Relaxed structures: CuSn4

In CuSn4, a fraction x of the Cu atoms was replaced by Pd. Every composition used one cell of 10 atoms with 2 of these sites, and the atoms and the lattice relaxed.

CuSn4 (Ccce), relaxed in BLYP (SIESTA):
{"group": "Ccce", "origin": 2, "cell": {"a": 6.633, "b": 12.579, "c": 6.636}, "sites": [["Cu", "4b", 0, 0.25, 0.75], ["Sn", "16i", 0.1837, 0.1236, 0.0678]]}

CuPdSn8 (C222), relaxed in r2SCAN (VASP):
{"group": "C222", "cell": {"a": 6.399, "b": 11.768, "c": 6.39}, "sites": [["Cu", "2c", 0, 0.5, 0.5], ["Pd", "2a", 0, 0, 0], ["Sn", "8l", 0.1737, 0.3733, 0.1772], ["Sn", "8l", 0.1771, 0.1274, 0.6719]]}

CuPdSn8 (C222), relaxed in BLYP (SIESTA):
{"group": "C222", "cell": {"a": 6.705, "b": 12.319, "c": 6.699}, "sites": [["Cu", "2c", 0, 0.5, 0.5], ["Pd", "2a", 0, 0, 0], ["Sn", "8l", 0.1756, 0.3752, 0.1776], ["Sn", "8l", 0.1777, 0.1257, 0.673]]}

PdSn4 (Ccce), relaxed in BLYP (SIESTA):
{"group": "Ccce", "origin": 2, "cell": {"a": 6.749, "b": 12.226, "c": 6.73}, "sites": [["Pd", "4b", 0, 0.25, 0.75], ["Sn", "16i", 0.1746, 0.1248, 0.0765]]}
